Relaxed structures: YScAl4

In YScAl4, every Sc atom was replaced by Mg or Ti. Each began in the structure of YScAl4, and the atoms and the lattice relaxed within its symmetry.

YScAl4 (F-43m), relaxed in N12 (VASP):
{"group": "F-43m", "cell": {"a": 7.674}, "sites": [["Al", "16e", 0.1248, 0.1248, 0.6248], ["Sc", "4c", 0.25, 0.25, 0.25], ["Y", "4a", 0, 0, 0]]}

YScAl4 (F-43m), relaxed in WC (Quantum ESPRESSO):
{"group": "F-43m", "cell": {"a": 7.669}, "sites": [["Al", "16e", 0.1248, 0.1248, 0.6248], ["Sc", "4c", 0.25, 0.25, 0.25], ["Y", "4a", 0, 0, 0]]}

YScAl4 (F-43m), relaxed in r2SCAN+D3(BJ) (our DFT code):
{"group": "F-43m", "cell": {"a": 7.669}, "sites": [["Al", "16e", 0.1248, 0.1248, 0.6248], ["Sc", "4c", 0.25, 0.25, 0.25], ["Y", "4a", 0, 0, 0]]}

YMgAl4 (F-43m), relaxed in N12 (VASP):
{"group": "F-43m", "cell": {"a": 7.712}, "sites": [["Al", "16e", 0.1251, 0.1251, 0.6251], ["Mg", "4c", 0.25, 0.25, 0.25], ["Y", "4a", 0, 0, 0]]}

YMgAl4 (F-43m), relaxed in WC (Quantum ESPRESSO):
{"group": "F-43m", "cell": {"a": 7.737}, "sites": [["Al", "16e", 0.125, 0.125, 0.625], ["Mg", "4c", 0.25, 0.25, 0.25], ["Y", "4a", 0, 0, 0]]}

YMgAl4 (F-43m), relaxed in r2SCAN+D3(BJ) (our DFT code):
{"group": "F-43m", "cell": {"a": 7.712}, "sites": [["Al", "16e", 0.125, 0.125, 0.625], ["Mg", "4c", 0.25, 0.25, 0.25], ["Y", "4a", 0, 0, 0]]}

YMgAl4 (F-43m), relaxed in HISS (our DFT code):
{"group": "F-43m", "cell": {"a": 7.772}, "sites": [["Al", "16e", 0.1249, 0.1249, 0.6249], ["Mg", "4c", 0.25, 0.25, 0.25], ["Y", "4a", 0, 0, 0]]}

YTiAl4 (F-43m), relaxed in PBEsol (our DFT code):
{"group": "F-43m", "cell": {"a": 7.532}, "sites": [["Al", "16e", 0.1246, 0.1246, 0.6246], ["Ti", "4c", 0.25, 0.25, 0.25], ["Y", "4a", 0, 0, 0]]}

YTiAl4 (F-43m), relaxed in N12 (VASP):
{"group": "F-43m", "cell": {"a": 7.543}, "sites": [["Al", "16e", 0.1247, 0.1247, 0.6247], ["Ti", "4c", 0.25, 0.25, 0.25], ["Y", "4a", 0, 0, 0]]}

YTiAl4 (F-43m), relaxed in WC (Quantum ESPRESSO):
{"group": "F-43m", "cell": {"a": 7.528}, "sites": [["Al", "16e", 0.1246, 0.1246, 0.6246], ["Ti", "4c", 0.25, 0.25, 0.25], ["Y", "4a", 0, 0, 0]]}

YTiAl4 (F-43m), relaxed in r2SCAN+D3(BJ) (our DFT code):
{"group": "F-43m", "cell": {"a": 7.524}, "sites": [["Al", "16e", 0.1245, 0.1245, 0.6245], ["Ti", "4c", 0.25, 0.25, 0.25], ["Y", "4a", 0, 0, 0]]}

YTiAl4 (F-43m), relaxed in HISS (our DFT code):
{"group": "F-43m", "cell": {"a": 7.545}, "sites": [["Al", "16e", 0.1245, 0.1245, 0.6245], ["Ti", "4c", 0.25, 0.25, 0.25], ["Y", "4a", 0, 0, 0]]}

YTiAl4 (F-43m), relaxed in HSE06 (our DFT code):
{"group": "F-43m", "cell": {"a": 7.562}, "sites": [["Al", "16e", 0.1245, 0.1245, 0.6245], ["Ti", "4c", 0.25, 0.25, 0.25], ["Y", "4a", 0, 0, 0]]}

YTiAl4 (F-43m), held on the lattice of YScAl4, relaxed in r2SCAN (our DFT code):
{"group": "F-43m", "cell": {"a": 7.712}, "sites": [["Al", "16e", 0.1245, 0.1245, 0.6245], ["Ti", "4c", 0.25, 0.25, 0.25], ["Y", "4a", 0, 0, 0]]}

YTiAl4 (F-43m), held on the lattice of YScAl4, relaxed in PBEsol (our DFT code):
{"group": "F-43m", "cell": {"a": 7.674}, "sites": [["Al", "16e", 0.1246, 0.1246, 0.6246], ["Ti", "4c", 0.25, 0.25, 0.25], ["Y", "4a", 0, 0, 0]]}

YTiAl4 (F-43m), held on the lattice of YScAl4, relaxed in N12 (VASP):
{"group": "F-43m", "cell": {"a": 7.674}, "sites": [["Al", "16e", 0.1246, 0.1246, 0.6246], ["Ti", "4c", 0.25, 0.25, 0.25], ["Y", "4a", 0, 0, 0]]}

YTiAl4 (F-43m), held on the lattice of YScAl4, relaxed in WC (Quantum ESPRESSO):
{"group": "F-43m", "cell": {"a": 7.669}, "sites": [["Al", "16e", 0.1246, 0.1246, 0.6246], ["Ti", "4c", 0.25, 0.25, 0.25], ["Y", "4a", 0, 0, 0]]}

YTiAl4 (F-43m), held on the lattice of YScAl4, relaxed in r2SCAN+D3(BJ) (our DFT code):
{"group": "F-43m", "cell": {"a": 7.67}, "sites": [["Al", "16e", 0.1245, 0.1245, 0.6245], ["Ti", "4c", 0.25, 0.25, 0.25], ["Y", "4a", 0, 0, 0]]}

YTiAl4 (F-43m), held on the lattice of YScAl4, relaxed in HISS (our DFT code):
{"group": "F-43m", "cell": {"a": 7.711}, "sites": [["Al", "16e", 0.1244, 0.1244, 0.6244], ["Ti", "4c", 0.25, 0.25, 0.25], ["Y", "4a", 0, 0, 0]]}

YTiAl4 (F-43m), held on the lattice of YScAl4, relaxed in HSE06 (our DFT code):
{"group": "F-43m", "cell": {"a": 7.722}, "sites": [["Al", "16e", 0.1245, 0.1245, 0.6245], ["Ti", "4c", 0.25, 0.25, 0.25], ["Y", "4a", 0, 0, 0]]}
